Computed properties of In3Ga2Al2As7 (I-4m2)

The starting structure is that of InAs (F-43m), with 2/7 of the In replaced by Ga and 2/7 of the In replaced by Al in one ordered arrangement.

How was it computed?
Structure relaxed by r2SCAN in our DFT code. Also run on that structure: the hybrid HSE06 (our DFT code).

Computing times, on virtual CPUs of a shared AMD EPYC server
Method | k-points | One run
r2SCAN (our DFT code) | 6×6×6 | 3.6 min on 1 CPU
TM (VASP) | 6×6×6 | not given
HSE06 (our DFT code) | 4×4×4 | 1.8 min on 6 CPUs
DD-PBE0+SOC (our DFT code) | 4×4×4 | 5.4 min on 16 CPUs
One run is the wall time to compute the 14-atom cell from scratch, at fixed geometry with those k-points, plus any analysis of its bands, orbitals and charges, which differs between methods. One run of DD-PBE0+SOC (our DFT code) leaves out the run for its permittivity.

For the thermal conductivity, force constants were fitted to randomly displaced supercells, with k-meshes of their own, for the phonons' Boltzmann equation with three-phonon, four-phonon and isotope scattering. The crystal is perfect, ordered and at its 0 K volume, and conduction and scattering by electrons are left out. With r2SCAN or PBEsol, half of about 90 measured crystals came within a fifth and nine in ten within a factor of 2, not counting the softest and most anharmonic, for which no value is given. A random alloy can conduct several times less than an ordered one, and tens of times less if its masses differ widely. A learned potential lacks long-range dipole forces, and is typically 10 to 25% from DFT.

Where are the atoms?
The crystal is tetragonal, I-4m2 (No. 119), with a = 4.137 Å, c = 41.106 Å. Its sites are Al 4f (0, 1/2, 0.1780); Ga 4f (1/2, 0, 0.1110); As 4e (0, 0, 0.4223), 2a (0, 0, 0), 4e (0, 0, 0.1447), 4e (0, 0, 0.2891); In 4f (0, 1/2, 0.0387), 2d (1/2, 0, 1/4).

What does the calculation predict?
Band gap (eV): r2SCAN gives 0.78, HSE06 gives 1.11
Formation energy (eV/atom): r2SCAN gives −0.458
Volume per atom (Å³): r2SCAN gives 25.13
Mean lattice thermal conductivity at 300 K (W/(m K)): r2SCAN gives 15.6

In r2SCAN the gap is direct; the valence edge is mainly As p; the conduction edge is mainly As s, Ga s and In s. VdW-DF-cx in the program VASP disagrees on the band gap, giving 0.27 eV. Local-orbital LDA in the program CP2K disagrees on the band gap, giving 0.29 eV. mBJ in the program VASP has no result, as it failed a test of convergence.

What is known of its stability?
At 0 K, r2SCAN finds no imaginary vibration at the zone centre.